Computed properties of YIn2BiTe4 (P2/m)

YIn2BiTe4 was derived from LaIn2BiTe4 (P2/m) by replacing La by Y.

How was it computed?
We optimised the atoms and lattice with plane-wave r2SCAN in VASP, keeping the symmetry. For comparison we relaxed it with PBEsol (GPAW) and the machine-learned potential PET-OMat-S.

Computing times, on virtual CPUs of a shared Intel Xeon server
Method | k-points | One run
r2SCAN (VASP) | 4×6×3 | not given
PBEsol (GPAW) | 4×6×3 | 2.8 min on 2 CPUs
rSCAN (GPAW) | 4×6×3 | 7.1 min on 2 CPUs
HSE06 (VASP) | 2×3×2 | not given
PET-OMat-S | n/a | under 1 s on 1 CPU
One run is the wall time to compute the 8-atom cell from scratch, at fixed geometry with those k-points, plus any analysis of its bands, orbitals and charges, which differs between methods.

Where are the atoms?
The crystal is monoclinic (P2/m). Its primitive cell in JSON:
{"lattice_angstrom": [[7.8161, 0.0, 0.0155], [0.0, 4.4779, 0.0], [-2.5976, 0.0, 7.8316]], "species": ["In", "In", "Te", "Te", "Te", "Te", "Y", "Bi"], "fractional": [[0.0, 0.5, 0.5], [0.5, 0.0, 0.5], [0.2502, 0.0, 0.771], [0.7498, 0.0, 0.229], [0.235, 0.5, 0.224], [0.765, 0.5, 0.776], [0.0, 0.0, 0.0], [0.5, 0.5, 0.0]]}

What does the calculation predict?
Property | Method and value
Formation energy (eV/atom) | r2SCAN gives −0.716, PBEsol gives −0.571, PET-OMat-S gives −0.621
Volume per atom (Å³) | r2SCAN gives 34.29, PBEsol gives 32.28, PET-OMat-S gives 34.78
Bulk modulus (GPa) | r2SCAN gives 31, PBEsol gives 35, PET-OMat-S gives 27
Shear modulus (GPa) | r2SCAN gives 19, PBEsol gives 20, PET-OMat-S gives 16

It has no band gap in r2SCAN. The hybrid CAM-B3LYP in the program VASP has no result, as it failed a test of convergence.

What is known of its stability?
At 0 K, PBEsol finds no imaginary vibration at the zone centre.